Crystal record: ScFeCo2Sb2 (Pmn21)

The starting structure is a calculated one from the Open Quantum Materials Database.

PBEsol: plane-wave DFT, gave the structure
MACE-MPA-0: machine-learned potential, relaxed for itself
r2SCAN: meta-GGA DFT, relaxed for itself

Computing times, on virtual CPUs of a shared AMD EPYC server
Method | k-points | One run
PBEsol | 8×4×6 | 2.7 min on 2 CPUs
r2SCAN | 8×4×6 | 2.2 min on 2 CPUs
MACE-MPA-0 | n/a | under 1 s on 1 CPU
PBEsol+DMFT (w2dynamics) | 8×6×4 | not given
One run is the wall time to compute the 12-atom cell from scratch, at fixed geometry with those k-points, plus any analysis of its bands, orbitals and charges, which differs between methods. DMFT's k-points and times are for primitive cells, which can have fewer atoms, and one run covers its bands and all the iterations of its loop.

Bulk ScFeCo2Sb2 was computed with parallel spins. At its relaxed geometry under PBEsol, one antiparallel start ends within 15 meV per magnetic atom, so the true order is left open.

Property | PBEsol | MACE-MPA-0 | r2SCAN
Formation energy (eV/atom) | −0.357 | −0.297 | −0.329
Spin moment per atom (μB) | 0.50 | n/a | 0.50
Volume per atom (Å³) | 16.74 | 17.73 | 17.26
Bulk modulus (GPa) | 133 | 117 | 121

It has no band gap in PBEsol. The hybrid HSE06 in a DFT program has no result, as its electronic state failed the program's own checks. The hybrid HISS in a DFT program has no result, as its electronic state failed the program's own checks. Dynamical mean-field theory (PBEsol+DMFT in w2dynamics; U = 7.3 eV and J = 0.88 eV on Co d; U = 6.6 eV and J = 0.82 eV on Fe d; a static U of 2 eV on Sb p) describes the paramagnet at 600 K. Such results depend on U and J, and some true Mott insulators stay metals. The paramagnet is a bad metal, in which d electrons of Fe scatter too strongly to form quasiparticles, so it has no mass enhancement. It has unscreened d moments of up to 2.4 μB.

At 0 K, r2SCAN finds no imaginary vibration at the zone centre.

data_ScFeCo2Sb2
_symmetry_space_group_name_H-M 'Pmn21'
_symmetry_Int_Tables_number 31
_cell_length_a 4.174
_cell_length_b 8.192
_cell_length_c 5.876
_cell_angle_alpha 90
_cell_angle_beta 90
_cell_angle_gamma 90
loop_
_atom_site_label
_atom_site_fract_x
_atom_site_fract_y
_atom_site_fract_z
Sc1 0 0.1219 0.999
Fe1 0 0.6212 0.9848
Co1 0 0.3888 0.7315
Co2 0 0.8574 0.7538
Sb1 0 0.132 0.4995
Sb2 0 0.623 0.4719